Relaxed structures: ZnO

In ZnO, a fraction x of the Zn atoms was replaced by Mg. Every composition used one cell of 16 atoms with 8 of these sites, and the atoms and the lattice relaxed.

ZnO (Cm), relaxed in PBEsol (VASP):
{"group": "Cm", "cell": {"a": 5.594, "b": 3.231, "c": 10.657, "beta": 100.07}, "sites": [["O", "2a", 0.0204, 0.5, 0.5617], ["O", "2a", 0.2708, 0.5, 0.3119], ["O", "2a", 0.354, 0, 0.0617], ["O", "2a", 0.4371, 0.5, 0.8115], ["Zn", "2a", 0.0001, 0, 0.0001], ["Zn", "2a", 0.0832, 0.5, 0.7499], ["Zn", "2a", 0.3332, 0.5, 0.5001], ["Zn", "2a", 0.4169, 0, 0.2503]]}

Mg3Zn5O8 (Pm), relaxed in PBEsol (VASP):
{"group": "Pm", "cell": {"a": 5.573, "b": 3.252, "c": 10.615, "beta": 99.57}, "sites": [["Mg", "1a", 0.0001, 0, 0.9998], ["Mg", "1a", 0.4231, 0, 0.2513], ["Mg", "1a", 0.5787, 0, 0.7478], ["O", "1a", 0.0693, 0, 0.1882], ["O", "1a", 0.2251, 0, 0.6884], ["O", "1a", 0.482, 0, 0.4395], ["O", "1a", 0.6468, 0, 0.9367], ["O", "1b", 0.1441, 0.5, 0.9394], ["O", "1b", 0.5642, 0.5, 0.1892], ["O", "1b", 0.7243, 0.5, 0.6897], ["O", "1b", 0.9807, 0.5, 0.4375], ["Zn", "1a", 0.1644, 0, 0.4998], ["Zn", "1b", 0.0786, 0.5, 0.7498], ["Zn", "1b", 0.5001, 0.5, 0.9991], ["Zn", "1b", 0.6675, 0.5, 0.5017], ["Zn", "1b", 0.9195, 0.5, 0.248]]}

Mg5Zn3O8 (Pm), relaxed in PBEsol (VASP):
{"group": "Pm", "cell": {"a": 5.591, "b": 3.253, "c": 10.605, "beta": 99.98}, "sites": [["Mg", "1a", 0.1586, 0, 0.4987], ["Mg", "1a", 0.4239, 0, 0.2525], ["Mg", "1a", 0.5832, 0, 0.7473], ["Mg", "1a", 0.9992, 0, 0.9988], ["Mg", "1b", 0.5028, 0.5, 0.9982], ["O", "1a", 0.0686, 0, 0.1891], ["O", "1a", 0.2287, 0, 0.6875], ["O", "1a", 0.4758, 0, 0.4408], ["O", "1a", 0.6462, 0, 0.937], ["O", "1b", 0.1477, 0.5, 0.941], ["O", "1b", 0.5616, 0.5, 0.1879], ["O", "1b", 0.7286, 0.5, 0.6894], ["O", "1b", 0.9781, 0.5, 0.4381], ["Zn", "1b", 0.0836, 0.5, 0.7509], ["Zn", "1b", 0.6655, 0.5, 0.5002], ["Zn", "1b", 0.9164, 0.5, 0.2485]]}

Mg3ZnO4 (Pm), relaxed in PBEsol (VASP):
{"group": "Pm", "cell": {"a": 5.608, "b": 3.254, "c": 10.579, "beta": 100.05}, "sites": [["Mg", "1a", 0.0002, 0, 0.998], ["Mg", "1a", 0.1639, 0, 0.4986], ["Mg", "1a", 0.5841, 0, 0.7487], ["Mg", "1b", 0.4996, 0.5, 0.9994], ["Mg", "1b", 0.6668, 0.5, 0.4968], ["Mg", "1b", 0.9207, 0.5, 0.2511], ["O", "1a", 0.0612, 0, 0.1887], ["O", "1a", 0.2299, 0, 0.6881], ["O", "1a", 0.4802, 0, 0.4414], ["O", "1a", 0.6462, 0, 0.939], ["O", "1b", 0.1465, 0.5, 0.9401], ["O", "1b", 0.5664, 0.5, 0.1901], ["O", "1b", 0.7258, 0.5, 0.6868], ["O", "1b", 0.981, 0.5, 0.4392], ["Zn", "1a", 0.4157, 0, 0.2507], ["Zn", "1b", 0.0803, 0.5, 0.749]]}

MgO (Cm), relaxed in PBEsol (VASP):
{"group": "Cm", "cell": {"a": 5.635, "b": 3.253, "c": 10.573, "beta": 100.24}, "sites": [["Mg", "2a", 0.0004, 0, 0.0008], ["Mg", "2a", 0.0833, 0.5, 0.7495], ["Mg", "2a", 0.3338, 0.5, 0.5016], ["Mg", "2a", 0.4175, 0, 0.2529], ["O", "2a", 0.0198, 0.5, 0.5598], ["O", "2a", 0.2705, 0.5, 0.3118], ["O", "2a", 0.3539, 0, 0.0614], ["O", "2a", 0.4366, 0.5, 0.8093]]}
